Relaxed structures: Co4PtNi8

Films of Co4PtNi8 with (100) faces were cut to different thicknesses. Each has the bulk's composition, and bare surfaces. Indices refer to the conventional cell of the ordered crystal (C2/m). The in-plane lattice was held at the bulk's, and all atoms relaxed.

Co4PtNi8 (C2/m), spin-polarized, relaxed in PBEsol:
{"group": "C2/m", "cell": {"a": 7.849, "b": 3.504, "c": 10.251, "beta": 94.45}, "sites": [["Co", "4i", 0.1194, 0.5, 0.1627], ["Co", "4i", 0.1535, 0, 0.5364], ["Ni", "4i", 0.0406, 0.5, 0.3867], ["Ni", "4i", 0.0771, 0, 0.7623], ["Ni", "4i", 0.1928, 0.5, 0.9153], ["Ni", "4i", 0.2321, 0, 0.3134], ["Pt", "2a", 0, 0, 0]]}

The (100) surface of Co4PtNi8 (C2/m), 3.9 Å film, spin-polarized, relaxed in r2SCAN:
13
Lattice="3.5008 0 0 0 10.3865 0 0 0 16.6329" pbc="T T F"
Ni 1.75 6.944 6.629
Ni 0 0.763 6.888
Co 1.75 4.585 7.223
Co 0 8.425 7.419
Ni 1.75 2.209 7.738
Ni 0 6.08 8.031
Pt 1.75 10.078 8.316
Ni 0 3.689 8.602
Ni 1.75 7.56 8.895
Co 0 1.344 9.214
Co 1.75 5.184 9.41
Ni 0 9.006 9.745
Ni 1.75 2.825 10.004

The (100) surface of Co4PtNi8 (C2/m), 3.9 Å film, spin-polarized, relaxed in PBEsol:
13
Lattice="3.5037 0 0 0 10.2506 0 0 0 16.6329" pbc="T T F"
Ni 1.752 6.919 6.72
Ni 0 0.618 6.838
Co 1.752 4.586 7.231
Co 0 8.317 7.541
Ni 1.752 2.167 7.635
Ni 0 6.017 8.122
Pt 1.752 9.946 8.316
Ni 0 3.624 8.511
Ni 1.752 7.473 8.998
Co 0 1.324 9.092
Co 1.752 5.055 9.402
Ni 0 9.023 9.794
Ni 1.752 2.722 9.913

The (100) surface of Co4PtNi8 (C2/m), 7.8 Å film, spin-polarized, relaxed in r2SCAN:
26
Lattice="3.5008 0 0 0 10.3865 0 0 0 20.5472" pbc="T T F"
Ni 1.75 6.888 6.649
Ni 0 0.803 6.822
Co 1.75 4.567 7.303
Co 0 8.366 7.422
Ni 1.75 2.191 7.727
Ni 0 6.031 8.021
Pt 1.75 10.027 8.145
Ni 0 3.624 8.61
Ni 1.75 7.583 8.966
Co 0 1.275 9.217
Co 1.75 5.15 9.57
Ni 0 9.129 9.866
Ni 1.75 2.769 10.122
Ni 0 6.691 10.426
Ni 1.75 0.331 10.681
Co 0 4.31 10.977
Co 1.75 8.185 11.33
Ni 0 1.877 11.581
Ni 1.75 5.836 11.937
Pt 0 9.82 12.402
Ni 1.75 3.428 12.526
Ni 0 7.269 12.82
Co 1.75 1.093 13.125
Co 0 4.892 13.244
Ni 1.75 8.657 13.725
Ni 0 2.572 13.898

The (100) surface of Co4PtNi8 (C2/m), 7.8 Å film, spin-polarized, relaxed in PBEsol:
26
Lattice="3.5037 0 0 0 10.2506 0 0 0 20.5472" pbc="T T F"
Ni 1.752 6.902 6.691
Ni 0 0.8 6.864
Co 1.752 4.563 7.308
Co 0 8.299 7.488
Ni 1.752 2.189 7.743
Ni 0 5.977 8.032
Pt 1.752 9.916 8.159
Ni 0 3.605 8.601
Ni 1.752 7.496 8.981
Co 0 1.276 9.204
Co 1.752 5.103 9.565
Ni 0 9.026 9.867
Ni 1.752 2.743 10.112
Ni 0 6.593 10.435
Ni 1.752 0.31 10.68
Co 0 4.233 10.982
Co 1.752 8.06 11.343
Ni 0 1.84 11.566
Ni 1.752 5.731 11.947
Pt 0 9.671 12.388
Ni 1.752 3.359 12.515
Ni 0 7.147 12.804
Co 1.752 1.037 13.059
Co 0 4.773 13.239
Ni 1.752 8.536 13.683
Ni 0 2.434 13.856

The (100) surface of Co4PtNi8 (C2/m), 11.7 Å film, spin-polarized, relaxed in r2SCAN:
39
Lattice="3.5008 0 0 0 10.3865 0 0 0 24.4615" pbc="T T F"
Ni 1.75 6.865 6.657
Ni 0 0.801 6.788
Co 1.75 4.55 7.318
Co 0 8.363 7.351
Ni 1.75 2.176 7.723
Ni 0 6.037 8.044
Pt 1.75 10.001 8.095
Ni 0 3.62 8.625
Ni 1.75 7.547 8.962
Co 0 1.249 9.186
Co 1.75 5.132 9.595
Ni 0 9.083 9.792
Ni 1.75 2.754 10.119
Ni 0 6.664 10.462
Ni 1.75 0.332 10.631
Co 0 4.278 11.044
Co 1.75 8.162 11.31
Ni 0 1.862 11.576
Ni 1.75 5.801 11.951
Pt 0 9.769 12.231
Ni 1.75 3.35 12.51
Ni 0 7.289 12.886
Co 1.75 0.989 13.151
Co 0 4.873 13.417
Ni 1.75 8.819 13.83
Ni 0 2.487 14
Ni 1.75 6.397 14.343
Ni 0 0.068 14.669
Co 1.75 4.019 14.866
Co 0 7.902 15.275
Ni 1.75 1.604 15.5
Ni 0 5.531 15.836
Ni 0 3.114 16.418
Pt 1.75 9.536 16.366
Ni 1.75 6.975 16.738
Co 0 0.788 17.111
Co 1.75 4.601 17.144
Ni 0 8.35 17.674
Ni 1.75 2.286 17.804

The (100) surface of Co4PtNi8 (C2/m), 11.7 Å film, spin-polarized, relaxed in PBEsol:
39
Lattice="3.5037 0 0 0 10.2506 0 0 0 24.4615" pbc="T T F"
Ni 1.752 6.869 6.683
Ni 0 0.827 6.855
Co 1.752 4.549 7.328
Co 0 8.279 7.452
Ni 1.752 2.194 7.76
Ni 0 5.966 8.049
Pt 1.752 9.908 8.12
Ni 0 3.606 8.638
Ni 1.752 7.478 8.97
Co 0 1.271 9.203
Co 1.752 5.095 9.589
Ni 0 9.009 9.803
Ni 1.752 2.745 10.137
Ni 0 6.589 10.46
Ni 1.752 0.333 10.65
Co 0 4.233 11.046
Co 1.752 8.058 11.323
Ni 0 1.845 11.596
Ni 1.752 5.717 11.943
Pt 0 9.641 12.231
Ni 1.752 3.314 12.519
Ni 0 7.186 12.865
Co 1.752 0.973 13.139
Co 0 4.798 13.415
Ni 1.752 8.698 13.811
Ni 0 2.442 14.002
Ni 1.752 6.286 14.325
Ni 0 0.022 14.658
Co 1.752 3.936 14.872
Co 0 7.76 15.259
Ni 1.752 1.553 15.491
Ni 0 5.425 15.823
Pt 1.752 9.374 16.341
Ni 0 3.065 16.413
Ni 1.752 6.838 16.701
Co 0 0.752 17.009
Co 1.752 4.482 17.133
Ni 0 8.204 17.606
Ni 1.752 2.162 17.778
